Relaxed structures: TaSn2S6

One point defect at a time was put into TaSn2S6: Sn-on-S antisite (site 1 of 3); Sn vacancy; S interstitial. The perfect cell has 36 atoms. Its lattice was held, and the atoms relaxed.

A neutral Sn-on-S antisite (site 1 of 3) in TaSn2S6 (P-3m1), 36-atom cell, relaxed in PBE+D3(BJ):
{"group": "P3m1", "cell": {"a": 7.114, "c": 17.403}, "sites": [["S", "1a", 0, 0, 0.0872], ["S", "1a", 0, 0, 0.4151], ["S", "1c", "2/3", "1/3", 0.2407], ["S", "1c", "2/3", "1/3", 0.5773], ["S", "1c", "2/3", "1/3", 0.9215], ["S", "3d", 0.0029, 0.5015, 0.0877], ["S", "3d", 0.1647, 0.3295, 0.9217], ["S", "3d", 0.1669, 0.3338, 0.2411], ["S", "3d", 0.1732, 0.3464, 0.574], ["S", "3d", 0.5004, 0.0007, 0.415], ["S", "3d", 0.5014, 0.0028, 0.7542], ["Sn", "1a", 0, 0, 0.7953], ["Sn", "1b", "1/3", "2/3", 0.3285], ["Sn", "1b", "1/3", "2/3", 0.669], ["Sn", "3d", 0.3282, 0.1641, 0.6598], ["Sn", "3d", 0.3334, 0.1667, 0.3279], ["Ta", "1b", "1/3", "2/3", 0.0036], ["Ta", "3d", 0.3369, 0.1684, 0.0059]]}
